Relaxed structures: GaBP2

Films of GaBP2 with (11-20) faces were cut to different thicknesses. Each has the bulk's composition, and bare surfaces. Indices refer to the conventional cell of the ordered crystal (R3m). On the cubic axes of the simpler crystal in which B and Ga aren't told apart, (11-20) is of the type {110}. The in-plane lattice was held at the bulk's, and all atoms relaxed.

The (11-20) surface of GaBP2 (R3m), 3.5 Å film, relaxed in r2SCAN (VASP):
8
Lattice="6.2128 -0.0043 0 -1.9988 5.7735 0 0 0 14.7661" pbc="T T F"
P -0.451 4.945 6.144
P 3.277 1.816 6.713
B 1.069 5.693 7.055
Ga -0.949 2.941 7.165
Ga 0.05 0.054 7.601
B 2.068 2.806 7.711
P 2.278 4.703 8.053
P 0.549 2.059 8.622

The (11-20) surface of GaBP2 (R3m), 3.5 Å film, relaxed in PBEsol (VASP):
8
Lattice="6.2017 0.0033 0 -1.9882 5.7429 0 0 0 14.7661" pbc="T T F"
P -0.439 4.924 6.126
P 3.274 1.806 6.7
B 1.071 5.662 7.057
Ga -0.946 2.932 7.173
Ga 0.048 0.061 7.593
B 2.065 2.791 7.709
P 2.28 4.677 8.066
P 0.555 2.053 8.64

The (11-20) surface of GaBP2 (R3m), 5.3 Å film, relaxed in r2SCAN (VASP):
12
Lattice="6.2128 -0.0043 0 -1.9988 5.7735 0 0 0 16.5323" pbc="T T F"
P -0.54 5.09 6.153
P 3.156 1.885 6.597
Ga -0.949 2.893 6.691
B 1.065 5.734 7.001
P 0.488 2.022 8.266
B 2.321 2.692 8.266
P 2.223 4.769 8.266
Ga -1.658 5.501 8.266
B 1.065 5.734 9.531
Ga -0.949 2.893 9.841
P 3.156 1.885 9.935
P -0.54 5.09 10.38

The (11-20) surface of GaBP2 (R3m), 5.3 Å film, relaxed in PBEsol (VASP):
12
Lattice="6.2017 0.0033 0 -1.9882 5.7429 0 0 0 16.5323" pbc="T T F"
P -0.521 5.088 6.146
P 3.14 1.867 6.623
Ga -0.956 2.892 6.698
B 1.065 5.698 7.058
P 0.488 2.015 8.266
B 2.315 2.686 8.266
P 2.243 4.725 8.266
Ga -1.623 5.456 8.266
B 1.065 5.698 9.474
Ga -0.956 2.892 9.834
P 3.14 1.867 9.909
P -0.521 5.088 10.386

The (11-20) surface of GaBP2 (R3m), 7.1 Å film, relaxed in r2SCAN (VASP):
16
Lattice="6.2128 -0.0043 0 -1.9988 5.7735 0 0 0 18.2984" pbc="T T F"
P -0.514 5.074 6.057
P 3.132 1.906 6.677
Ga -0.972 2.928 6.783
B 1.047 5.72 6.984
Ga -1.75 5.571 8.035
P 0.448 2.058 8.335
B 2.295 2.724 8.336
P 2.207 4.81 8.26
P 3.206 1.924 10.038
P -0.551 4.944 9.964
B 1.296 5.611 9.962
Ga -0.751 2.684 10.263
B 2.046 2.833 11.315
Ga 0.027 0.042 11.516
P 2.132 4.793 11.621
P 0.485 2.187 12.241

The (11-20) surface of GaBP2 (R3m), 7.1 Å film, relaxed in PBEsol (VASP):
16
Lattice="6.2017 0.0033 0 -1.9882 5.7429 0 0 0 18.2984" pbc="T T F"
P -0.499 5.064 6.042
P 3.117 1.894 6.693
Ga -0.977 2.928 6.806
B 1.05 5.684 7.001
Ga -1.74 5.536 8.028
P 0.457 2.05 8.347
P 2.209 4.777 8.271
B 2.301 2.714 8.352
B 1.307 5.585 9.946
P 3.203 1.906 10.028
P -0.537 4.922 9.951
Ga -0.745 2.664 10.271
B 2.044 2.813 11.297
Ga 0.017 0.057 11.492
P 2.123 4.766 11.606
P 0.495 2.193 12.256
